Orthorhombic Mg10AlAs from first principles

The starting structure is that of Mg5Sn (Amm2), with Sn replaced by equal parts of Al and As in one ordered arrangement.

The geometry is from PBEsol (VASP, 370 eV cutoff) under symmetry constraints. Values from the machine-learned potential MACE-MPA-0 follow a separate relaxation.

Computing times, on virtual CPUs of a shared server
Method | k-points | One run
PBEsol (VASP) | 10×10×3 | 4.7 min on 1 CPU
MS2 (VASP) | 10×10×3 | 8 min on 2 CPUs
MACE-MPA-0 | n/a | under 1 s on 1 CPU
One run is the wall time to compute the 12-atom cell from scratch, at fixed geometry with those k-points, plus any analysis of its bands, orbitals and charges, which differs between methods.

The density of states is a broadened average over interpolated bands, and can be 20% or more from the value at the Fermi level itself. The k-mesh alone can make changes of about 3% in the density of states, so its trend here is hardly resolved.

The crystal is orthorhombic (Amm2). Its primitive cell in POSCAR format:
Mg10AlAs
1.0
3.1851 0 0
-1.5925 7.8499 0
0 0 10.1773
Mg Al As
10 1 1
Direct
0.9999 0.9997 0.7471
0.6708 0.3417 0.7526
0.3325 0.6649 0.7527
0.8802 0.7603 0.5
0.5622 0.1244 0.5
0.9999 0.9997 0.2529
0.6708 0.3417 0.2474
0.3325 0.6649 0.2473
0.8814 0.7628 0
0.5574 0.1149 0
0.2199 0.4397 0
0.2259 0.4518 0.5

Method | Formation energy (eV/atom) | Volume per atom (Å³) | Bulk modulus (GPa) | Density of states within 0.4 eV of E_F (states/eV per atom)
PBEsol | −0.028 | 21.20 | n/a | 0.39
MACE-MPA-0 | −0.016 | 21.72 | 44 | n/a

It has no band gap in PBEsol, and the states at the Fermi level are mainly Mg s and Mg p.

At 0 K, MACE-MPA-0 finds it unstable, with imaginary vibration in a supercell of 48 atoms (down to 59i cm⁻¹).